Relaxed structures: VFe2Sn

Biaxial strain was applied to VFe2Sn in the (100) plane. Positive strain is tensile. Indices refer to the conventional cell of the ordered crystal (I4/mmm). On the cubic axes of the simpler crystal in which Sn and V aren't told apart, (100) is of the type {110}. The atoms and the rest of the lattice relaxed, so that the only stress is the imposed one.

VFe2Sn (I4/mmm), +0.5% biaxial strain in the (100) plane, spin-polarized, relaxed in PBE (GPAW):
{"group": "Immm", "cell": {"a": 4.301, "b": 4.339, "c": 5.888}, "sites": [["Fe", "4j", 0, 0.5, 0.2509], ["Sn", "2c", 0, 0, 0.5], ["V", "2a", 0, 0, 0]]}

VFe2Sn (I4/mmm), +1% biaxial strain in the (100) plane, spin-polarized, relaxed in PBE (GPAW):
{"group": "Immm", "cell": {"a": 4.284, "b": 4.36, "c": 5.918}, "sites": [["Fe", "4j", 0, 0.5, 0.2519], ["Sn", "2c", 0, 0, 0.5], ["V", "2a", 0, 0, 0]]}

VFe2Sn (I4/mmm), +1.5% biaxial strain in the (100) plane, spin-polarized, relaxed in PBE (GPAW):
{"group": "Immm", "cell": {"a": 4.267, "b": 4.382, "c": 5.947}, "sites": [["Fe", "4j", 0, 0.5, 0.2529], ["Sn", "2c", 0, 0, 0.5], ["V", "2a", 0, 0, 0]]}

VFe2Sn (I4/mmm), +1.5% biaxial strain in the (100) plane, other dimensions held, spin-polarized, relaxed in PBE (GPAW):
{"group": "Immm", "cell": {"a": 4.317, "b": 4.382, "c": 5.947}, "sites": [["Fe", "4j", 0, 0.5, 0.2516], ["Sn", "2c", 0, 0, 0.5], ["V", "2a", 0, 0, 0]]}
